Relaxed structures: RbCl

In RbCl, every Rb atom was replaced by Na, K or Cs. Each began in the structure of RbCl, and the atoms and the lattice relaxed within its symmetry.

RbCl (Fm-3m), relaxed in LDA (Quantum ESPRESSO):
{"group": "Fm-3m", "cell": {"a": 6.374}, "sites": [["Cl", "4b", 0, 0, 0.5], ["Rb", "4a", 0, 0, 0]]}

RbCl (Fm-3m), relaxed in PBEsol+D3(BJ) (SIESTA):
{"group": "Fm-3m", "cell": {"a": 6.403}, "sites": [["Cl", "4b", 0, 0, 0.5], ["Rb", "4a", 0, 0, 0]]}

NaCl (Fm-3m), relaxed in r2SCAN (GPAW):
{"group": "Fm-3m", "cell": {"a": 5.607}, "sites": [["Cl", "4b", 0, 0, 0.5], ["Na", "4a", 0, 0, 0]]}

NaCl (Fm-3m), relaxed in PBEsol+D3(BJ) (SIESTA):
{"group": "Fm-3m", "cell": {"a": 5.51}, "sites": [["Cl", "4b", 0, 0, 0.5], ["Na", "4a", 0, 0, 0]]}

KCl (Fm-3m), relaxed in r2SCAN (GPAW):
{"group": "Fm-3m", "cell": {"a": 6.274}, "sites": [["Cl", "4b", 0, 0, 0.5], ["K", "4a", 0, 0, 0]]}

CsCl (Fm-3m), relaxed in PBEsol (VASP):
{"group": "Fm-3m", "cell": {"a": 6.9}, "sites": [["Cl", "4b", 0, 0, 0.5], ["Cs", "4a", 0, 0, 0]]}

CsCl (Fm-3m), relaxed in LDA (Quantum ESPRESSO):
{"group": "Fm-3m", "cell": {"a": 6.727}, "sites": [["Cl", "4b", 0, 0, 0.5], ["Cs", "4a", 0, 0, 0]]}

CsCl (Fm-3m), relaxed in PBEsol+D3(BJ) (SIESTA):
{"group": "Fm-3m", "cell": {"a": 6.715}, "sites": [["Cl", "4b", 0, 0, 0.5], ["Cs", "4a", 0, 0, 0]]}

CsCl (Fm-3m), held on the lattice of RbCl, relaxed in PBEsol (VASP):
{"group": "Fm-3m", "cell": {"a": 6.544}, "sites": [["Cl", "4b", 0, 0, 0.5], ["Cs", "4a", 0, 0, 0]]}
